Relaxed structures: Nb3MoCo8

The amount of Cu in Nb3MoCo8 was varied, by putting it in place of one Co atom (site 4 of 4) in cells of 36 and 12 atoms. In each cell the atoms and the lattice relaxed.

Nb3MoCo8 (P3m1), spin-polarized, relaxed in HSE06 (doubtful):
{"group": "P3m1", "cell": {"a": 4.771, "c": 8.108}, "sites": [["Co", "1c", "2/3", "1/3", 0.5005], ["Co", "1c", "2/3", "1/3", 0.9999], ["Co", "3d", 0.003, 0.5015, 0.2475], ["Co", "3d", 0.3293, 0.1646, 0.7526], ["Mo", "1a", 0, 0, 0.0576], ["Nb", "1a", 0, 0, 0.4328], ["Nb", "1b", "1/3", "2/3", 0.5628], ["Nb", "1b", "1/3", "2/3", 0.9458]]}

Cu substituting for Co (site 4 of 4) in Nb3MoCo8 (P3m1), 4.17% Cu, spin-polarized, relaxed in r2SCAN:
36
Lattice="-0.0029 0.0017 -7.82 0.0369 -8.257 0.0018 -7.2062 4.1605 -0.0036" pbc="T T T"
Co -2.407 -1.356 -7.817
Nb -2.366 -6.863 -7.407
Nb -4.786 -2.734 -7.408
Nb -7.188 1.405 -7.43
Co -3.553 -4.789 -5.871
Co -1.201 -4.78 -5.876
Co -2.388 -2.757 -5.874
Co -7.176 -2.743 -5.873
Co -1.184 -0.671 -5.874
Co -5.974 -0.643 -5.877
Co -3.636 -0.646 -5.883
Co -4.808 1.377 -5.877
Co -6.044 3.473 -5.88
Nb -2.36 -6.868 -4.393
Nb -4.779 -2.737 -4.394
Nb -7.185 1.403 -4.384
Co -4.762 -5.479 -3.918
Co 0.023 -5.512 -3.916
Co -2.416 -1.35 -3.923
Nb -2.372 -4.097 -3.38
Nb -4.792 0.022 -3.388
Nb -0.016 -0.015 -3.38
Co -3.528 -6.166 -1.95
Co -5.971 -2.076 -1.952
Cu -1.169 -2.07 -1.951
Co -1.186 -6.2 -1.946
Co -4.77 -4.087 -1.948
Co -3.608 -2.054 -1.948
Co -7.167 0.029 -1.949
Co -2.403 0.034 -1.948
Co -5.986 2.074 -1.949
Mo -2.373 -4.1 -0.436
Mo -4.79 0.02 -0.44
Mo -0.014 -0.013 -0.436
Co -4.754 -5.479 -0.003
Co -7.179 -1.358 -0.005

Cu substituting for Co (site 4 of 4) in Nb3MoCo8 (P3m1), 4.17% Cu, spin-polarized, relaxed in PBEsol:
36
Lattice="-0.0025 0.0015 -7.6496 -0.0104 -8.1187 0.0015 -7.0154 4.0503 -0.0031" pbc="T T T"
Co -4.689 -5.416 -7.644
Co -0.01 -5.412 -7.643
Co -2.385 -1.331 -7.639
Nb -4.669 -2.697 -7.205
Nb -0.007 -2.704 -7.207
Nb -2.344 1.33 -7.205
Co -2.336 -2.72 -5.753
Co -1.157 -0.679 -5.753
Co -0.01 -6.783 -5.742
Co -3.502 -4.73 -5.743
Co -1.185 -4.728 -5.738
Co -5.844 -0.674 -5.735
Co -3.521 -0.676 -5.736
Co -4.684 1.335 -5.735
Co -5.859 3.378 -5.741
Nb -4.681 -2.705 -4.362
Nb -0.01 -2.703 -4.354
Nb -2.344 1.343 -4.362
Co -4.683 -5.407 -3.831
Co -0.015 -5.422 -3.829
Co -2.357 -1.347 -3.849
Nb -2.365 -4.088 -3.263
Nb -7.013 -4.038 -3.265
Nb -4.691 0 -3.256
Co -1.184 -6.086 -1.898
Co -4.692 -4.063 -1.899
Co -5.841 -2.033 -1.913
Co -3.536 -2.035 -1.921
Cu -1.158 -2.04 -1.906
Co -7.002 -0.016 -1.91
Co -2.351 0.017 -1.921
Co -5.833 2.01 -1.91
Co -3.505 2.013 -1.913
Mo -2.354 -4.114 -0.469
Mo -6.985 -4.035 -0.47
Mo -4.696 0.003 -0.473

Cu substituting for Co (site 4 of 4) in Nb3MoCo8 (P3m1), 12.5% Cu, spin-polarized, relaxed in r2SCAN:
12
Lattice="4.8188 -0.0451 0.0059 -2.3703 -4.1055 0 -0.0097 0.0056 -7.8058" pbc="T T T"
Co 2.415 -1.394 -7.791
Nb 0.021 -2.749 -7.404
Co 2.416 -2.78 -5.855
Co 1.143 -0.66 -5.871
Co 3.616 -0.702 -5.855
Nb 0.036 -2.758 -4.378
Co 2.412 -1.392 -3.917
Nb 2.443 -4.147 -3.375
Cu -1.155 -2.07 -1.949
Co 1.232 -2.089 -1.939
Co 2.425 -0.023 -1.939
Mo 2.444 -4.148 -0.423

Cu substituting for Co (site 4 of 4) in Nb3MoCo8 (P3m1), 12.5% Cu, spin-polarized, relaxed in PBEsol:
12
Lattice="4.6824 0.0173 0.002 -2.3562 -4.081 0 -0.0032 0.0019 -7.6712" pbc="T T T"
Co 2.277 -1.315 -7.654
Nb 0.008 -2.725 -7.232
Co 2.335 -2.719 -5.768
Co 3.522 -0.663 -5.768
Co 1.164 -0.672 -5.728
Nb -0.021 -2.709 -4.387
Co 2.339 -1.351 -3.852
Nb 2.303 -4.05 -3.283
Co -0.016 -4.07 -1.927
Cu -1.162 -2.05 -1.9
Co 1.16 -2.032 -1.927
Mo 0.028 -0.016 -0.423

Cu substituting for Co (site 4 of 4) in Nb3MoCo8 (P3m1), 12.5% Cu, spin-polarized, relaxed in HSE06 (doubtful):
12
Lattice="4.9694 -0.1378 0.0057 -2.3654 -4.0969 0 -0.0098 0.0056 -7.7798" pbc="T T T"
Co 2.511 -1.449 -7.775
Nb 0.105 -2.792 -7.388
Co 1.191 -0.688 -5.851
Co 2.554 -2.849 -5.841
Co 3.744 -0.787 -5.841
Nb 0.11 -2.795 -4.33
Co 2.506 -1.447 -3.89
Nb 2.573 -4.217 -3.385
Cu -1.144 -2.071 -1.933
Co 1.307 -2.119 -1.933
Co 2.489 -0.073 -1.933
Mo 2.585 -4.224 -0.427
